Relaxed structures: La3Pd4

One point defect at a time was put into La3Pd4: Pd vacancy (site 1 of 3); O interstitial. The perfect cell has 28 atoms. Its lattice was held, and the atoms relaxed.

La3Pd4 (R-3), relaxed in r2SCAN:
{"group": "R-3", "cell": {"a": 14.017, "c": 5.803}, "sites": [["La", "18f", 0.0419, 0.8328, 0.2393], ["Pd", "3a", 0, 0, 0], ["Pd", "3b", 0, 0, 0.5], ["Pd", "18f", 0.0522, 0.6078, 0.3861]]}

La3Pd4 (R-3), relaxed in PBEsol:
{"group": "R-3", "cell": {"a": 13.785, "c": 5.745}, "sites": [["La", "18f", 0.0434, 0.8335, 0.2395], ["Pd", "3a", 0, 0, 0], ["Pd", "3b", 0, 0, 0.5], ["Pd", "18f", 0.0536, 0.6086, 0.3884]]}

A neutral Pd vacancy (site 1 of 3) in La3Pd4 (R-3), 28-atom cell, relaxed in r2SCAN:
{"group": "R-3", "cell": {"a": 14.017, "c": 11.606}, "sites": [["La", "18f", 0.0401, 0.2105, 0.3809], ["La", "18f", 0.0404, 0.2044, 0.8771], ["Pd", "3b", 0, 0, 0.5], ["Pd", "6c", 0, 0, 0.2579], ["Pd", "18f", 0.0503, 0.4421, 0.306], ["Pd", "18f", 0.0553, 0.2753, 0.1384]]}

A neutral Pd vacancy (site 1 of 3) in La3Pd4 (R-3), 28-atom cell, relaxed in PBEsol:
{"group": "R-3", "cell": {"a": 13.785, "c": 11.491}, "sites": [["La", "18f", 0.0415, 0.2043, 0.8777], ["La", "18f", 0.0419, 0.2112, 0.3808], ["Pd", "3b", 0, 0, 0.5], ["Pd", "6c", 0, 0, 0.2578], ["Pd", "18f", 0.0512, 0.4431, 0.3056], ["Pd", "18f", 0.0548, 0.2755, 0.1382]]}

A neutral O interstitial in La3Pd4 (R-3), 28-atom cell, relaxed in r2SCAN:
29
Lattice="0 -8.0929 -3.8685 7.0087 -4.0465 3.8685 -7.0087 -4.0465 3.8685" pbc="T T T"
O 3.181 -9.048 -1.223
Pd -0.106 -8.031 -0.942
Pd 6.963 -12.126 0.025
Pd -3.456 -8.779 0.334
Pd 1.165 -4.769 0.316
Pd 2.351 -10.94 0.415
La -0.801 -10.622 0.547
La 2.619 -7.658 0.511
La -1.779 -6.049 0.563
La 4.362 -12.68 1.449
La -6.114 -9.581 1.375
La 1.675 -2.042 1.363
Pd -3.427 -11.266 1.471
Pd -1.166 -3.42 1.631
Pd 4.709 -9.436 1.686
Pd -0.028 -8.093 1.962
Pd 1.17 -12.798 2.258
Pd -4.614 -6.759 2.259
Pd 3.507 -4.79 2.277
La -1.766 -14.107 2.465
La 6.096 -6.584 2.5
La -4.412 -3.551 2.48
La 0.888 -5.578 3.327
La 1.759 -10.132 3.361
La -2.644 -8.603 3.351
Pd -2.319 -5.416 3.479
Pd -1.039 -11.433 3.586
Pd 3.499 -7.423 3.585
Pd -0.016 -8.124 4.852

A neutral O interstitial in La3Pd4 (R-3), 28-atom cell, relaxed in PBEsol:
29
Lattice="0 -7.9588 -3.8302 6.8925 -3.9794 3.8302 -6.8925 -3.9794 3.8302" pbc="T T T"
O 3.12 -8.887 -1.19
Pd -0.123 -7.889 -0.933
Pd 6.841 -11.924 0.022
Pd -3.374 -8.625 0.333
Pd 1.131 -4.706 0.322
Pd 2.329 -10.737 0.406
La -0.767 -10.459 0.536
La 2.57 -7.501 0.526
La -1.771 -5.956 0.56
La 1.644 -2.005 1.342
La 4.289 -12.497 1.417
La -6.016 -9.419 1.364
Pd -3.37 -11.092 1.461
Pd -1.154 -3.361 1.606
Pd 4.652 -9.304 1.657
Pd -0.043 -7.96 1.943
Pd 1.17 -12.59 2.246
Pd -4.558 -6.643 2.236
Pd 3.46 -4.697 2.262
La -1.729 -13.877 2.443
La 6.013 -6.498 2.467
La -4.339 -3.481 2.46
La 1.749 -9.947 3.318
La -2.609 -8.475 3.324
La 0.858 -5.481 3.299
Pd -1.017 -11.215 3.531
Pd 3.434 -7.302 3.54
Pd -2.283 -5.332 3.454
Pd -0.019 -8 4.803
